Relaxed structures: Na3K2F5

One point defect at a time was put into Na3K2F5: F vacancy (site 2 of 3); H interstitial. The perfect cell has 30 atoms. Its lattice was held, and the atoms relaxed.

A neutral F vacancy (site 2 of 3) in Na3K2F5 (R-3m), 30-atom cell, spin-polarized, relaxed in PBEsol (GPAW):
29
Lattice="0 -2.9873 5.1741 0 5.9745 0 -14.2863 -0.9958 -1.7247" pbc="T T T"
Na -13.027 0 0
K -4.184 0 0
F -0.017 -0.001 -0.001
K -10.141 2.048 0
F -5.812 1.98 0
Na -1.28 1.989 0.002
Na -7.081 3.88 0
F -11.767 3.994 0
F -2.548 3.982 0
F -5.812 -0.99 1.714
Na -1.28 -0.993 1.723
F -11.767 0.99 1.715
F -2.549 0.996 1.726
Na -13.044 2.987 1.725
F -8.435 2.987 1.725
K -4.165 2.988 1.725
F -0.017 2.989 1.725
K -10.141 -1.024 1.773
Na -7.081 1.047 1.813
F -2.548 -1.991 3.448
Na -7.081 -1.94 3.361
Na -13.044 0 3.449
F -8.435 0 3.449
K -4.165 0 3.45
K -10.141 1.963 3.401
Na -1.28 1.991 3.449
F -11.767 -1.997 3.459
F -0.017 -0.001 3.451
F -5.812 1.997 3.46

A neutral H interstitial in Na3K2F5 (R-3m), 30-atom cell, spin-polarized, relaxed in PBEsol (GPAW):
31
Lattice="0 -2.9873 5.1741 0 5.9745 0 -14.2863 -0.9958 -1.7247" pbc="T T T"
Na -12.997 0 -0.001
F -8.465 0 0
F -14.26 1.992 0
K -10.097 1.995 0.007
F -5.869 2.015 0.041
Na -1.245 1.987 -0.008
F -11.726 3.983 0
Na -7.148 3.983 0
F -2.502 3.983 0
K -4.148 -0.034 0.059
F -14.26 -0.997 1.725
K -10.097 -0.992 1.718
F -5.869 -0.972 1.684
Na -1.244 -1.001 1.733
F -11.726 0.996 1.725
Na -7.148 0.996 1.725
F -2.502 0.996 1.725
Na -12.992 2.988 1.726
F -8.466 2.987 1.724
K -4.148 2.954 1.666
F -11.717 -1.992 3.449
Na -7.282 -1.992 3.449
H -5.222 -1.991 3.45
F -2.528 -1.992 3.449
Na -12.997 -0.001 3.449
F -8.465 0 3.449
K -4.148 0.068 3.449
F -5.869 1.944 3.449
F -14.26 1.993 3.449
K -10.097 1.984 3.45
Na -1.244 2.001 3.449
